Computed properties of FeCo2Sn3 (Cmmm)

The starting structure is that of CoSn (P6/mmm), with 1/3 of the Co replaced by Fe in one ordered arrangement.

Method
PBEsol: plane-wave DFT (GPAW), gave the structure
MACE-MPA-0: machine-learned potential, relaxed for itself
r2SCAN: meta-GGA DFT (VASP), at the PBEsol geometry

Computing times, on virtual CPUs of a shared server
Method | k-points | One run
PBEsol (GPAW) | 8×8×9 | 3.6 min on 8 CPUs
r2SCAN (VASP) | 8×8×9 | not given
MACE-MPA-0 | n/a | under 1 s on 1 CPU
One run is the wall time to compute the 6-atom cell from scratch, at fixed geometry with those k-points, plus any analysis of its bands, orbitals and charges, which differs between methods.

The density of states is a broadened average over interpolated bands, and can be 20% or more from the value at the Fermi level itself. The spins were started parallel, and another order may lie lower.

Properties
Property | PBEsol | MACE-MPA-0 | r2SCAN
Formation energy (eV/atom) | −0.108 | −0.068 | n/a
Spin moment per atom (μB) | 0.27 | n/a | 0.66
Volume per atom (Å³) | 16.62 | 17.25 | n/a
Bulk modulus (GPa) | n/a | 118 | n/a
Density of states at E_F (states/eV per atom) | 1.04 | n/a | 0.55

It has no band gap in PBEsol, and the states at the Fermi level are mainly Co d and Fe d.

Stability
At 0 K, local-orbital PBE in the program SIESTA finds no imaginary vibration at the zone centre.

Structure
data_FeCo2Sn3
_symmetry_space_group_name_H-M 'Cmmm'
_symmetry_Int_Tables_number 65
_cell_length_a 5.256
_cell_length_b 8.959
_cell_length_c 4.236
_cell_angle_alpha 90
_cell_angle_beta 90
_cell_angle_gamma 90
loop_
_atom_site_label
_atom_site_fract_x
_atom_site_fract_y
_atom_site_fract_z
Fe1 0 0.5 0
Co1 0.25 0.25 0
Sn1 0 0.3317 0.5
Sn2 0 0 0